Relaxed structures: Mg3ZnS4

Films of Mg3ZnS4 with (110) faces were cut to different thicknesses. Each has the bulk's composition, and bare surfaces. Indices refer to the conventional cell of the ordered crystal (P4/mmm). On the cubic axes of the simpler crystal in which Mg and Zn aren't told apart, (110) is of the type {100}. The in-plane lattice was held at the bulk's, and all atoms relaxed.

The (110) surface of Mg3ZnS4 (P4/mmm), 5.1 Å film, relaxed in LDA (VASP):
16
Lattice="10.1844 0 0 0 5.0948 0 0 0 15.5478" pbc="T T F"
S 0 0 6.393
S 5.092 0 6.387
S 2.478 2.547 6.378
S 7.706 2.547 6.378
Mg 2.525 0 6.667
Mg 7.659 0 6.667
Mg 5.092 2.547 6.662
Zn 0 2.547 6.812
Zn 0 0 8.736
Mg 5.092 0 8.886
Mg 2.525 2.547 8.88
Mg 7.659 2.547 8.88
S 2.478 0 9.169
S 7.706 0 9.169
S 0 2.547 9.155
S 5.092 2.547 9.161

The (110) surface of Mg3ZnS4 (P4/mmm), 7.6 Å film, relaxed in LDA (VASP):
24
Lattice="10.1844 0 0 0 5.0948 0 0 0 18.0956" pbc="T T F"
S 5.092 0 6.394
S 2.464 2.547 6.406
S 7.721 2.547 6.406
S 0 0 6.577
Mg 2.532 0 6.581
Mg 7.652 0 6.581
Mg 5.092 2.547 6.567
Zn 0 2.547 6.686
Zn 0 0 9.048
S 2.558 0 9.048
Mg 5.092 0 9.048
S 7.627 0 9.048
S 0 2.547 9.048
Mg 2.522 2.547 9.048
S 5.092 2.547 9.048
Mg 7.662 2.547 9.048
Zn 0 2.547 11.41
S 0 0 11.518
Mg 2.532 0 11.515
Mg 7.652 0 11.515
Mg 5.092 2.547 11.529
S 5.092 0 11.702
S 2.464 2.547 11.69
S 7.721 2.547 11.69

The (110) surface of Mg3ZnS4 (P4/mmm), 10.2 Å film, relaxed in LDA (VASP):
32
Lattice="10.1844 0 0 0 5.0948 0 0 0 20.6434" pbc="T T F"
S 5.092 0 6.379
S 2.458 2.547 6.394
S 7.726 2.547 6.394
S 0 0 6.521
Mg 2.529 0 6.603
Mg 7.655 0 6.603
Mg 5.092 2.547 6.587
Zn 0 2.547 6.766
Zn 0 0 8.929
Mg 5.092 0 8.973
Mg 2.525 2.547 8.976
Mg 7.66 2.547 8.976
S 2.527 0 9.082
S 7.657 0 9.082
S 0 2.547 9.137
S 5.092 2.547 9.058
S 0 0 11.507
S 5.092 0 11.585
S 2.527 2.547 11.561
S 7.657 2.547 11.561
Mg 2.525 0 11.667
Mg 7.66 0 11.667
Zn 0 2.547 11.714
Mg 5.092 2.547 11.67
Zn 0 0 13.877
Mg 2.529 2.547 14.04
Mg 7.655 2.547 14.04
Mg 5.092 0 14.056
S 0 2.547 14.122
S 2.458 0 14.249
S 7.726 0 14.249
S 5.092 2.547 14.264

The (110) surface of Mg3ZnS4 (P4/mmm), 12.7 Å film, relaxed in LDA (VASP):
40
Lattice="10.1844 0 0 0 5.0948 0 0 0 23.1911" pbc="T T F"
S 5.092 0 6.382
S 2.456 2.547 6.395
S 7.729 2.547 6.395
S 0 0 6.554
Mg 2.525 0 6.59
Mg 7.659 0 6.59
Mg 5.092 2.547 6.57
Zn 0 2.547 6.749
Zn 0 0 9
Mg 5.092 0 8.994
Mg 2.526 2.547 8.994
S 5.092 2.547 9.038
Mg 7.659 2.547 8.994
S 2.526 0 9.064
S 7.659 0 9.064
S 0 2.547 9.124
S 0 0 11.596
Mg 2.527 0 11.596
S 5.092 0 11.596
Mg 7.657 0 11.596
Zn 0 2.547 11.596
S 2.513 2.547 11.596
Mg 5.092 2.547 11.596
S 7.671 2.547 11.596
S 2.526 0 14.127
S 7.659 0 14.127
S 0 2.547 14.067
Zn 0 0 14.191
Mg 5.092 0 14.197
Mg 2.526 2.547 14.197
S 5.092 2.547 14.153
Mg 7.659 2.547 14.197
Zn 0 2.547 16.443
S 0 0 16.637
Mg 2.525 0 16.601
Mg 7.659 0 16.601
Mg 5.092 2.547 16.621
S 5.092 0 16.809
S 2.456 2.547 16.797
S 7.729 2.547 16.797
